Monoclinic CsGeFI2 from first principles

This crystal was modelled from CsGeClI2 (Pm; itself made from CsGeI3 by substitution) by replacing Cl by F.

Method
Structure relaxed by PBEsol in the program GPAW. Also run on that structure: r2SCAN (VASP). Relaxed separately: the machine-learned potential PET-MAD-S 1.6.

Computing times, on virtual CPUs of a shared server
Method | k-points | One run
PBEsol (GPAW) | 5×3×3 | 3.6 min on 2 CPUs
r2SCAN (VASP) | 5×3×3 | not given
PET-MAD-S 1.6 | n/a | under 1 s on 1 CPU
One run is the wall time to compute the 10-atom cell from scratch, at fixed geometry with those k-points, plus any analysis of its bands, orbitals and charges, which differs between methods.

A machine-learned potential finds that this structure, once disturbed, distorts and gains at least 8 meV per atom. Spin-orbit coupling is left out of the properties listed below, though the crystal holds I. The formation energy's elemental references include the I2 molecule.

Structure
data_CsGeFI2
_symmetry_space_group_name_H-M 'Pm'
_symmetry_Int_Tables_number 6
_cell_length_a 5.966
_cell_length_b 7.899
_cell_length_c 7.768
_cell_angle_alpha 90
_cell_angle_beta 94.2
_cell_angle_gamma 90
loop_
_atom_site_label
_atom_site_fract_x
_atom_site_fract_y
_atom_site_fract_z
F1 0.8504 0.1684 0.142
Ge1 0.8763 0 0.3079
Ge2 0.9278 0.5 0.9194
I1 0.3835 0 0.3699
I2 0.9181 0.253 0.6766
I3 0.4358 0.5 0.9632
Cs1 0.4657 0 0.8956
Cs2 0.398 0.5 0.4549

Properties
Property | Method and value
Band gap (eV) | PBEsol gives 0.89, r2SCAN gives 1.11
Formation energy (eV/atom) | PBEsol gives −1.473, PET-MAD-S 1.6 gives −1.564
Volume per atom (Å³) | PBEsol gives 36.51, PET-MAD-S 1.6 gives 39.72
Bulk modulus (GPa) | PET-MAD-S 1.6 gives 7
Harmonic-mean hole mass (m_e) | PBEsol gives 0.22

In PBEsol the valence edge is mainly I p and Ge s; the conduction edge is mainly Ge p.

Stability
At 0 K, PET-MAD-S 1.6 finds no imaginary vibration in a supercell of 80 atoms.